Relaxed structures: La4SnPb3O4

In La4SnPb3O4, every Sn atom was replaced by Si, Ge or Zr. Each began in the structure of La4SnPb3O4, and the atoms and the lattice relaxed within its symmetry.

La4SnPb3O4 (I4mm), relaxed in PBEsol (our DFT code):
{"group": "I4mm", "cell": {"a": 5.794, "c": 16.651}, "sites": [["La", "2a", 0, 0, 0.1795], ["La", "2a", 0, 0, 0.6799], ["La", "4b", 0, 0.5, 0.3209], ["O", "8c", 0.2499, 0.2499, 0.2499], ["Pb", "2a", 0, 0, 0.4591], ["Pb", "4b", 0, 0.5, 0.0393], ["Sn", "2a", 0, 0, 0.9615]]}

La4SnPb3O4 (I4mm), relaxed in GAM (VASP):
{"group": "I4mm", "cell": {"a": 5.968, "c": 17.182}, "sites": [["La", "2a", 0, 0, 0.1824], ["La", "2a", 0, 0, 0.6832], ["La", "4b", 0, 0.5, 0.3183], ["O", "8c", 0.2498, 0.2498, 0.25], ["Pb", "2a", 0, 0, 0.4543], ["Pb", "4b", 0, 0.5, 0.0437], ["Sn", "2a", 0, 0, 0.9559]]}

La4SnPb3O4 (I4mm), relaxed in HSE06 (our DFT code):
{"group": "I4mm", "cell": {"a": 5.835, "c": 16.893}, "sites": [["La", "2a", 0, 0, 0.1804], ["La", "2a", 0, 0, 0.6808], ["La", "4b", 0, 0.5, 0.32], ["O", "8c", 0.2499, 0.2499, 0.2499], ["Pb", "2a", 0, 0, 0.46], ["Pb", "4b", 0, 0.5, 0.0384], ["Sn", "2a", 0, 0, 0.9623]]}

La4SnPb3O4 (I4mm), relaxed in HSE12s+SOC (our DFT code):
{"group": "I4mm", "cell": {"a": 5.857, "c": 16.703}, "sites": [["La", "2a", 0, 0, 0.1801], ["La", "2a", 0, 0, 0.681], ["La", "4b", 0, 0.5, 0.3198], ["O", "8c", 0.2498, 0.2498, 0.2498], ["Pb", "2a", 0, 0, 0.4612], ["Pb", "4b", 0, 0.5, 0.0377], ["Sn", "2a", 0, 0, 0.9636]]}

La4Pb3SiO4 (I4mm), unstable to distortion according to a learned potential, relaxed in GAM (VASP):
{"group": "I4mm", "cell": {"a": 5.894, "c": 17.023}, "sites": [["La", "2a", 0, 0, 0.1803], ["La", "2a", 0, 0, 0.6822], ["La", "4b", 0, 0.5, 0.321], ["O", "8c", 0.2495, 0.2495, 0.2504], ["Pb", "2a", 0, 0, 0.4534], ["Pb", "4b", 0, 0.5, 0.0403], ["Si", "2a", 0, 0, 0.9598]]}

La4Pb3SiO4 (I4mm), unstable to distortion according to a learned potential, relaxed in r2SCAN (our DFT code):
{"group": "I4mm", "cell": {"a": 5.8, "c": 16.706}, "sites": [["La", "2a", 0, 0, 0.1777], ["La", "2a", 0, 0, 0.6793], ["La", "4b", 0, 0.5, 0.3222], ["O", "8c", 0.2499, 0.2499, 0.25], ["Pb", "2a", 0, 0, 0.459], ["Pb", "4b", 0, 0.5, 0.0357], ["Si", "2a", 0, 0, 0.968]]}

La4Pb3SiO4 (I4mm), unstable to distortion according to a learned potential, relaxed in HSE12s+SOC (our DFT code):
{"group": "I4mm", "cell": {"a": 5.795, "c": 16.579}, "sites": [["La", "2a", 0, 0, 0.1775], ["La", "2a", 0, 0, 0.6799], ["La", "4b", 0, 0.5, 0.3215], ["O", "8c", 0.2498, 0.2498, 0.2499], ["Pb", "2a", 0, 0, 0.4597], ["Pb", "4b", 0, 0.5, 0.0353], ["Si", "2a", 0, 0, 0.9696]]}

La4Pb3GeO4 (I4mm), relaxed in GAM (VASP):
{"group": "I4mm", "cell": {"a": 5.928, "c": 17.096}, "sites": [["Ge", "2a", 0, 0, 0.9582], ["La", "2a", 0, 0, 0.1814], ["La", "2a", 0, 0, 0.6826], ["La", "4b", 0, 0.5, 0.3197], ["O", "8c", 0.2497, 0.2497, 0.2504], ["Pb", "2a", 0, 0, 0.4536], ["Pb", "4b", 0, 0.5, 0.0416]]}

La4Pb3GeO4 (I4mm), relaxed in r2SCAN (our DFT code):
{"group": "I4mm", "cell": {"a": 5.813, "c": 16.712}, "sites": [["Ge", "2a", 0, 0, 0.9663], ["La", "2a", 0, 0, 0.1781], ["La", "2a", 0, 0, 0.6794], ["La", "4b", 0, 0.5, 0.3219], ["O", "8c", 0.2499, 0.2499, 0.2501], ["Pb", "2a", 0, 0, 0.4591], ["Pb", "4b", 0, 0.5, 0.0364]]}

La4Pb3GeO4 (I4mm), relaxed in HSE12s+SOC (our DFT code):
{"group": "I4mm", "cell": {"a": 5.812, "c": 16.591}, "sites": [["Ge", "2a", 0, 0, 0.9679], ["La", "2a", 0, 0, 0.1781], ["La", "2a", 0, 0, 0.6801], ["La", "4b", 0, 0.5, 0.321], ["O", "8c", 0.2499, 0.2499, 0.25], ["Pb", "2a", 0, 0, 0.46], ["Pb", "4b", 0, 0.5, 0.0359]]}

La4ZrPb3O4 (I4mm), unstable to distortion according to a learned potential, relaxed in GAM (VASP):
{"group": "I4mm", "cell": {"a": 5.913, "c": 17.527}, "sites": [["La", "2a", 0, 0, 0.1821], ["La", "2a", 0, 0, 0.682], ["La", "4b", 0, 0.5, 0.3164], ["O", "8c", 0.2495, 0.2495, 0.7472], ["Pb", "2a", 0, 0, 0.4494], ["Pb", "4b", 0, 0.5, 0.0423], ["Zr", "2a", 0, 0, 0.98]]}

La4ZrPb3O4 (I4mm), unstable to distortion according to a learned potential, relaxed in r2SCAN (our DFT code):
{"group": "I4mm", "cell": {"a": 5.815, "c": 17.382}, "sites": [["La", "2a", 0, 0, 0.1804], ["La", "2a", 0, 0, 0.6787], ["La", "4b", 0, 0.5, 0.3167], ["O", "8c", 0.2482, 0.2482, 0.7472], ["Pb", "2a", 0, 0, 0.4534], ["Pb", "4b", 0, 0.5, 0.0375], ["Zr", "2a", 0, 0, 0.99]]}

La4ZrPb3O4 (I4mm), unstable to distortion according to a learned potential, relaxed in HSE06 (our DFT code):
{"group": "I4mm", "cell": {"a": 5.799, "c": 17.425}, "sites": [["La", "2a", 0, 0, 0.1813], ["La", "2a", 0, 0, 0.6794], ["La", "4b", 0, 0.5, 0.3164], ["O", "8c", 0.2483, 0.2483, 0.7472], ["Pb", "2a", 0, 0, 0.4537], ["Pb", "4b", 0, 0.5, 0.0371], ["Zr", "2a", 0, 0, 0.9899]]}

La4ZrPb3O4 (I4mm), unstable to distortion according to a learned potential, relaxed in HSE12s+SOC (our DFT code):
{"group": "I4mm", "cell": {"a": 5.804, "c": 17.327}, "sites": [["La", "2a", 0, 0, 0.182], ["La", "2a", 0, 0, 0.6792], ["La", "4b", 0, 0.5, 0.3166], ["O", "8c", 0.2481, 0.2481, 0.7473], ["Pb", "2a", 0, 0, 0.4541], ["Pb", "4b", 0, 0.5, 0.0362], ["Zr", "2a", 0, 0, 0.9901]]}

La4Pb3GeO4 (I4mm), held on the lattice of La4SnPb3O4, relaxed in PBEsol (our DFT code):
{"group": "I4mm", "cell": {"a": 5.794, "c": 16.65}, "sites": [["Ge", "2a", 0, 0, 0.9663], ["La", "2a", 0, 0, 0.1787], ["La", "2a", 0, 0, 0.6798], ["La", "4b", 0, 0.5, 0.3213], ["O", "8c", 0.25, 0.25, 0.2501], ["Pb", "2a", 0, 0, 0.4583], ["Pb", "4b", 0, 0.5, 0.0368]]}

La4Pb3GeO4 (I4mm), held on the lattice of La4SnPb3O4, relaxed in GAM (VASP):
{"group": "I4mm", "cell": {"a": 5.969, "c": 17.182}, "sites": [["Ge", "2a", 0, 0, 0.9582], ["La", "2a", 0, 0, 0.1822], ["La", "2a", 0, 0, 0.6834], ["La", "4b", 0, 0.5, 0.3188], ["O", "8c", 0.2497, 0.2497, 0.2504], ["Pb", "2a", 0, 0, 0.4538], ["Pb", "4b", 0, 0.5, 0.0415]]}

La4Pb3GeO4 (I4mm), held on the lattice of La4SnPb3O4, relaxed in r2SCAN (our DFT code):
{"group": "I4mm", "cell": {"a": 5.861, "c": 16.821}, "sites": [["Ge", "2a", 0, 0, 0.9669], ["La", "2a", 0, 0, 0.1791], ["La", "2a", 0, 0, 0.6803], ["La", "4b", 0, 0.5, 0.3209], ["O", "8c", 0.25, 0.25, 0.2501], ["Pb", "2a", 0, 0, 0.4595], ["Pb", "4b", 0, 0.5, 0.0359]]}

La4Pb3GeO4 (I4mm), held on the lattice of La4SnPb3O4, relaxed in HSE12s+SOC (our DFT code):
{"group": "I4mm", "cell": {"a": 5.857, "c": 16.701}, "sites": [["Ge", "2a", 0, 0, 0.9684], ["La", "2a", 0, 0, 0.179], ["La", "2a", 0, 0, 0.681], ["La", "4b", 0, 0.5, 0.3201], ["O", "8c", 0.2499, 0.2499, 0.25], ["Pb", "2a", 0, 0, 0.4604], ["Pb", "4b", 0, 0.5, 0.0355]]}
